CoNi2Cu (Pmm2)

The starting structure is that of Co (Fm-3m), with 1/2 of the Co replaced by Ni and 1/4 of the Co replaced by Cu in one ordered arrangement.

PBEsol: plane-wave DFT (VASP), gave the structure
SevenNet-0: machine-learned potential, relaxed for itself

Computing times, on virtual CPUs of a shared server
Method | k-points | One run
PBEsol (VASP) | 15×10×7 | 3.2 min on 2 CPUs
SevenNet-0 | n/a | under 1 s on 1 CPU
One run is the wall time to compute the 4-atom cell from scratch, at fixed geometry with those k-points, plus any analysis of its bands, orbitals and charges, which differs between methods.

The density of states is a broadened average over interpolated bands, and can be 20% or more from the value at the Fermi level itself. The Fermi velocity is from interpolated bands, which at times puts it 10 to 20% too low. Bulk CoNi2Cu was computed with parallel spins. At its relaxed geometry under PBEsol, the lower of two antiparallel starts ends about 20 meV per magnetic atom higher, and no other order was tried.

The crystal is orthorhombic (Pmm2). Its primitive cell in JSON:
{"lattice_angstrom": [[2.4515, 0.0, 0.0], [0.0, 3.5209, 0.0], [0.0, 0.0, 4.9197]], "species": ["Co", "Ni", "Ni", "Cu"], "fractional": [[0.0, 0.0, 0.5089], [0.0, 0.0, 0.9993], [0.5, 0.5, 0.7445], [0.5, 0.5, 0.2474]]}

Formation energy (eV/atom): PBEsol gives 0.063, SevenNet-0 gives 0.075
Spin moment per atom (μB): PBEsol gives 0.68
Volume per atom (Å³): PBEsol gives 10.62, SevenNet-0 gives 11.13
Bulk modulus (GPa): PBEsol gives 211, SevenNet-0 gives 191
Density of states at E_F (states/eV per atom): PBEsol gives 1.14
Shear modulus (GPa): PBEsol gives 91, SevenNet-0 gives 59
Debye temperature from elasticity (K): PBEsol gives 473, SevenNet-0 gives 385
Highest phonon at Γ (cm⁻¹): PBEsol gives 290, SevenNet-0 gives 246
Mean Fermi velocity (10⁵ m/s): PBEsol gives 2.4

It has no band gap in PBEsol, and the states at the Fermi level are mainly Ni d and Co d.

At 0 K, PBEsol finds no imaginary vibration at the zone centre. In PBEsol it is unstable against its elements.